Relaxed structures: Ag2CdGeO4

In Ag2CdGeO4, every Ag atom was replaced by Cu or Au. Each began in the structure of Ag2CdGeO4, and the atoms and the lattice relaxed within its symmetry.

Cu2CdGeO4 (P-3m1), unstable to distortion according to a learned potential, relaxed in PBE+D3(BJ) (GPAW) (doubtful):
{"group": "P-3m1", "cell": {"a": 3.07, "c": 11.419}, "sites": [["Cd", "1b", 0, 0, 0.5], ["Cu", "2d", "1/3", "2/3", 0.7265], ["Ge", "1a", 0, 0, 0], ["O", "2d", "1/3", "2/3", 0.0836], ["O", "2d", "1/3", "2/3", 0.3631]]}

Au2CdGeO4 (P-3m1), held on the lattice of Ag2CdGeO4, relaxed in PBE+D3(BJ) (GPAW) (doubtful):
{"group": "P-3m1", "cell": {"a": 3.077, "c": 12.63}, "sites": [["Au", "2d", "1/3", "2/3", 0.7391], ["Cd", "1b", 0, 0, 0.5], ["Ge", "1a", 0, 0, 0], ["O", "2d", "1/3", "2/3", 0.072], ["O", "2d", "1/3", "2/3", 0.3909]]}
